Orthorhombic Mg2H3F from first principles

This crystal was built from MgF2 (P42/mnm) by replacing 75% of the F by H in an ordered pattern.

The geometry is from PBEsol (VASP, 520 eV cutoff) under symmetry constraints. Values from PBE (GPAW) follow a separate relaxation.

Computing times, on virtual CPUs of a shared server
Method | k-points | One run
PBEsol (VASP) | 6×6×6 | not given
PBE (GPAW) | 6×6×6 | 4.3 min on 2 CPUs
One run is the wall time to compute the 12-atom cell from scratch, at fixed geometry with those k-points, plus any analysis of its bands, orbitals and charges, which differs between methods.

The thermal expansion is from quasi-harmonic theory to first order, for the perfect crystal. Against 85 measured crystals, PBEsol's mean coefficient was typically 8% off in insulators and 12% in metals, mostly too low, and one time in ten a quarter off or more. The phonons were computed in supercells, with k-meshes of their own. The heat capacity is that of harmonic phonons and any free electrons at the static lattice, with the work of expansion. Against 97 measured crystals, PBEsol's heat capacity was typically 1.5% off, and one time in ten 5% or more.

The crystal is orthorhombic, Imma (No. 74), with a = 6.060 Å, b = 6.325 Å, c = 6.454 Å. Its sites are F 4e (0, 1/4, 0.450); H 4e (0, 1/4, 0.055), 8g (1/4, 0.055, 3/4); Mg 4c (1/4, 1/4, 1/4), 4e (0, 3/4, 0.244).

At 0 K, PBEsol finds no imaginary vibration at the zone centre. Its PBEsol energy of mixing from MgF2 and MgH2 in the P42/mnm structure is +21 meV/atom.

Property | Method and value
Band gap (eV) | PBEsol gives 4.10, PBE gives 4.41
Formation energy (eV/atom) | PBEsol gives −1.030, PBE gives −0.997
Volume per atom (Å³) | PBEsol gives 10.31, PBE gives 10.57
Mean linear thermal expansion coefficient at 300 K (10⁻⁶/K) | PBEsol gives 7.32
Heat capacity at constant pressure at 300 K (J/(K·mol of atoms)) | PBEsol gives 14.0

In PBEsol the gap is indirect; the valence edge is mainly H s; the conduction edge is mainly Mg p, Mg d and H p.